Relaxed structures: GaSc3N4

Hydrostatic pressure was applied to GaSc3N4. The atoms and the lattice relaxed at each pressure.

GaSc3N4 (Pmm2), at 2 GPa, relaxed in PBE (VASP):
{"group": "Pmm2", "cell": {"a": 3.61, "b": 4.502, "c": 6.351}, "sites": [["Ga", "1b", 0, 0.5, 0.6629], ["N", "1a", 0, 0, 0.6667], ["N", "1b", 0, 0.5, 0.3444], ["N", "1c", 0.5, 0, 0.1658], ["N", "1d", 0.5, 0.5, 0.8242], ["Sc", "1a", 0, 0, 0.3416], ["Sc", "1c", 0.5, 0, 0.8281], ["Sc", "1d", 0.5, 0.5, 0.1661]]}

GaSc3N4 (Pmm2), at 4 GPa, relaxed in PBE (VASP):
{"group": "Pmm2", "cell": {"a": 3.594, "b": 4.485, "c": 6.33}, "sites": [["Ga", "1b", 0, 0.5, 0.6631], ["N", "1a", 0, 0, 0.6667], ["N", "1b", 0, 0.5, 0.3446], ["N", "1c", 0.5, 0, 0.1656], ["N", "1d", 0.5, 0.5, 0.8242], ["Sc", "1a", 0, 0, 0.3417], ["Sc", "1c", 0.5, 0, 0.8283], ["Sc", "1d", 0.5, 0.5, 0.1659]]}

GaSc3N4 (Pmm2), at 8 GPa, relaxed in PBE (VASP):
{"group": "Pmm2", "cell": {"a": 3.562, "b": 4.454, "c": 6.293}, "sites": [["Ga", "1b", 0, 0.5, 0.6633], ["N", "1a", 0, 0, 0.6666], ["N", "1b", 0, 0.5, 0.345], ["N", "1c", 0.5, 0, 0.1652], ["N", "1d", 0.5, 0.5, 0.8241], ["Sc", "1a", 0, 0, 0.3419], ["Sc", "1c", 0.5, 0, 0.8286], ["Sc", "1d", 0.5, 0.5, 0.1654]]}
